Computed properties of Zn2Si (R-3m)

Zn2Si was modelled from Li2Si (R-3m) by replacing Li by Zn.

Structure relaxed by r2SCAN in a DFT program. Relaxed separately: the hybrid HSE06.

Computing times, on virtual CPUs of a shared AMD EPYC server
Method | k-points | One run
r2SCAN | 11×11×11 | 41 s on 1 CPU
r2SCAN+rVV10 | 11×11×11 | 30 s on 1 CPU
HISS | 9×9×9 | 32 s on 8 CPUs
HSE06 | 9×9×9 | 30 s on 8 CPUs
One run is the wall time to compute the 6-atom cell from scratch, at fixed geometry with those k-points, plus any analysis of its bands, orbitals and charges, which differs between methods.

An atom moved by 0.8 Å as the cell relaxed, so its bonds may not be those that it was built with. The plasma energy is the unscreened one, from the bands' slopes on the Fermi surface, which was sampled on a fine grid of its own, and not on the k-mesh. It is not the plasmon's energy, which is shifted by transitions between bands. Among metals that have been measured, Drude fits to optical data mostly come within 10% of such values for simple and noble metals. They are up to about 40% lower for transition metals and their compounds, and lower still for strongly correlated ones. The mean over directions is a root mean square, and can be far from the value in any one direction: here the values in the basal plane and along c differ by a factor of up to 1.6. The product ρλ of resistivity and mean free path follows from the Fermi surface alone, which was sampled on a fine grid of its own, and not on the k-mesh. It assumes one mean free path λ for all electrons, and gives neither ρ nor λ by itself. The smaller it is, the less resistivity a thin film's or wire's surfaces add. As a guide to real films it is rough: among metals that have been measured, fits to resistivity against thickness match it for some, and are larger for most, at times tenfold. The mean over directions is a harmonic one, and can be far from the value in any one direction: here the values in the basal plane and along c differ by a factor of up to 2.2. HSE06 tends to make a metal's bands too wide and its moments too large, so a GGA is often nearer to measurement.

data_Zn2Si
_symmetry_space_group_name_H-M 'R-3m'
_symmetry_Int_Tables_number 166
_cell_length_a 4.509
_cell_length_b 4.509
_cell_length_c 16.511
_cell_angle_alpha 90
_cell_angle_beta 90
_cell_angle_gamma 120
loop_
_atom_site_label
_atom_site_fract_x
_atom_site_fract_y
_atom_site_fract_z
Zn1 0 0 0.0934
Zn2 0 0 0.2674
Si1 0 0 0.4271

At 0 K, PBEsol in a DFT program finds an imaginary vibration in a supercell of 384 atoms, which may only come from too few k-points. In r2SCAN it is unstable against its elements.

Formation energy (eV/atom): r2SCAN gives 0.265, HSE06 gives 0.259
Volume per atom (Å³): r2SCAN gives 16.15, HSE06 gives 16.66
Drude plasma energy (mean over directions), in eV: r2SCAN gives 7.80
Resistivity times mean free path, ρλ (mean over directions), in 10⁻¹⁶ Ω m²: r2SCAN gives 10.0

It has no band gap in r2SCAN, and the states at the Fermi level are mainly Zn p and Zn s. It has none in HISS or HSE06 either.